Computed properties of TiBe3 (Immm)

TiBe3 was modelled from Be (P63/mmc) by replacing 25% of the Be by Ti in an ordered pattern.

PBE: plane-wave DFT (VASP), gave the structure

Computing times, on virtual CPUs of a shared server
Method | k-points | One run
PBE (VASP) | 18×18×18 | 1.7 min on 1 CPU
One run is the wall time to compute the 4-atom cell from scratch, at fixed geometry with those k-points, plus any analysis of its bands, orbitals and charges, which differs between methods.

The plasma energy is the unscreened one, from the bands' slopes on the Fermi surface, which was sampled on a fine grid of its own, and not on the k-mesh. It is not the plasmon's energy, which is shifted by transitions between bands. Among metals that have been measured, Drude fits to optical data mostly come within 10% of such values for simple and noble metals. They are up to about 40% lower for transition metals and their compounds, and lower still for strongly correlated ones. The mean over directions is a root mean square. The product ρλ of resistivity and mean free path follows from the Fermi surface alone, which was sampled on a fine grid of its own, and not on the k-mesh. It assumes one mean free path λ for all electrons, and gives neither ρ nor λ by itself. The smaller it is, the less resistivity a thin film's or wire's surfaces add. As a guide to real films it is rough: among metals that have been measured, fits to resistivity against thickness match it for some, and are larger for most, at times tenfold. The mean over directions is a harmonic one.

The crystal is orthorhombic (Immm). Its primitive cell in JSON:
{"lattice_angstrom": [[-2.3329, 0.0, 0.0], [0.0, 4.2618, 0.0], [-1.1665, -2.1309, -4.2548]], "species": ["Ti", "Be", "Be", "Be"], "fractional": [[0.375, 0.875, 0.25], [0.875, 0.375, 0.25], [0.5934, 0.1566, 0.8131], [0.1566, 0.5934, 0.6869]]}

At 0 K, PBE finds no imaginary vibration at the zone centre. In PBE it is unstable against its elements.

Method | Formation energy (eV/atom) | Volume per atom (Å³) | Drude plasma energy (mean over directions), in eV | Resistivity times mean free path, ρλ (mean over directions), in 10⁻¹⁶ Ω m²
PBE | 0.157 | 10.58 | 5.09 | 8.7

It has no band gap in PBE, and the states at the Fermi level are mainly Ti d and Be p.